Sc2SnSe (R-3m)

This crystal was modelled from La2SnSe (R-3m) by replacing La by Sc.

Method
Structure relaxed by PBEsol in our DFT code. Relaxed separately: the machine-learned potential PET-OMat-S.

Computing times, on virtual CPUs of a shared AMD EPYC server
Method | k-points | One run
PBEsol (our DFT code) | 10×10×10 | 32 s on 1 CPU
SCAN+rVV10 (VASP) | 10×10×10 | not given
r2SCAN (our DFT code) | 10×10×10 | 31 s on 1 CPU
HSE06 (our DFT code) | 8×8×8 | 41 s on 4 CPUs
PET-OMat-S | n/a | under 1 s on 1 CPU
One run is the wall time to compute the 4-atom cell from scratch, at fixed geometry with those k-points, plus any analysis of its bands, orbitals and charges, which differs between methods.

PBEsol: This metal's shear constants change too much with the k-mesh or smearing to give. The plasma energy is the unscreened one, from the bands' slopes on the Fermi surface, which was sampled on a fine grid of its own, and not on the k-mesh. It is not the plasmon's energy, which is shifted by transitions between bands. Among metals that have been measured, Drude fits to optical data mostly come within 10% of such values for simple and noble metals. They are up to about 40% lower for transition metals and their compounds, and lower still for strongly correlated ones. The mean over directions is a root mean square. The product ρλ of resistivity and mean free path follows from the Fermi surface alone, which was sampled on a fine grid of its own, and not on the k-mesh. It assumes one mean free path λ for all electrons, and gives neither ρ nor λ by itself. The smaller it is, the less resistivity a thin film's or wire's surfaces add. As a guide to real films it is rough: among metals that have been measured, fits to resistivity against thickness match it for some, and are larger for most, at times tenfold. The mean over directions is a harmonic one, and can be far from the value in any one direction: here the values in the basal plane and along c differ by a factor of up to 1.6.

Structure
{"space_group": "R-3m (No. 166, hexagonal axes)", "abc_angstrom": [3.697, 3.697, 21.907], "angles": [90, 90, 120], "sites": [["Se", "3b", 0, 0, 0.5], ["Sn", "3a", 0, 0, 0], ["Sc", "6c", 0, 0, 0.2388]]}

Properties
Method | Formation energy (eV/atom) | Volume per atom (Å³) | Drude plasma energy (mean over directions), in eV | Resistivity times mean free path, ρλ (mean over directions), in 10⁻¹⁶ Ω m²
PBEsol | −1.145 | 21.61 | 3.24 | 17.8
PET-OMat-S | −1.067 | 22.63 | n/a | n/a

It has no band gap in PBEsol, and the states at the Fermi level are mainly Sc d. It has none in HSE06 either.

Stability
At 0 K, PBEsol finds no imaginary vibration at the zone centre, though PET-OMat-S finds it unstable, with imaginary vibration in a supercell of 16 atoms (down to 38i cm⁻¹).